Crystal record: Ge2BiSbSe6 (Cm)

This crystal was built from GeBiTe3 (C2/m) by replacing 50% of the Bi by Sb in an ordered pattern, then replacing Te by Se.

Method
We optimised the atoms and lattice with plane-wave PBEsol in GPAW, keeping the symmetry. For comparison we relaxed it with the machine-learned potential PET-MAD-S 1.6.

Computing times, on virtual CPUs of a shared Intel Xeon server
Method | k-points | One run
PBEsol (GPAW) | 8×5×8 | 5.2 min on 8 CPUs
mBEEF (VASP) | 8×5×8 | not given
HSE06 (VASP) | 4×3×4 | not given
PET-MAD-S 1.6 | n/a | under 1 s on 1 CPU
One run is the wall time to compute the 10-atom cell from scratch, at fixed geometry with those k-points, plus any analysis of its bands, orbitals and charges, which differs between methods.

The relaxed crystal lies within 0.1 Å of the higher symmetry Amm2. In a test of crystals so near a higher symmetry, about one in twenty had stopped over 1 meV per atom short of its minimum. The density of states is a broadened average over interpolated bands, and can be 20% or more from the value at the Fermi level itself.

Structure
The crystal is monoclinic (Cm). Its primitive cell in extended XYZ format, in Å:
10
Lattice="0 3.9193 0 -0.1663 0 5.5815 10.916 -1.9596 0.3624" pbc="T T T"
Ge 6.416 0 1.595
Ge 4.273 1.96 4.345
Se 2.38 0 4.288
Se 8.29 1.96 1.666
Se 6.25 0 4.422
Se 4.426 1.96 1.565
Se 10.729 0 4.532
Se 0.169 1.96 1.38
Sb 2.136 0 1.457
Bi 8.681 1.96 4.469

Properties
Property | Method and value
Formation energy (eV/atom) | PBEsol gives −0.226, PET-MAD-S 1.6 gives −0.202
Volume per atom (Å³) | PBEsol gives 23.90, PET-MAD-S 1.6 gives 25.45
Bulk modulus (GPa) | PET-MAD-S 1.6 gives 40
Density of states at E_F (states/eV per atom) | PBEsol gives 0.32

It has no band gap in PBEsol, and the states at the Fermi level are mainly Se p. r2SCAN in the program VASP has no result, as its relaxation didn't settle in 14 steps. r2SCAN in the program GPAW has no result, as its relaxation didn't settle in 14 steps.

Stability
At 0 K, PET-MAD-S 1.6 finds a vibration that is very soft or unstable.